Relaxed structures: ZnMn2Te4

In ZnMn2Te4, every Te atom was replaced by S or Se. Each began in the structure of ZnMn2Te4, and the atoms and the lattice relaxed within its symmetry.

ZnMn2S4 (Fd-3m), spin-polarized, relaxed in PBE (GPAW):
{"group": "Fd-3m", "origin": 2, "cell": {"a": 9.804}, "sites": [["Mn", "16c", 0, 0, 0], ["S", "32e", 0.012, 0.012, 0.238], ["Zn", "8b", 0.125, 0.125, 0.625]]}
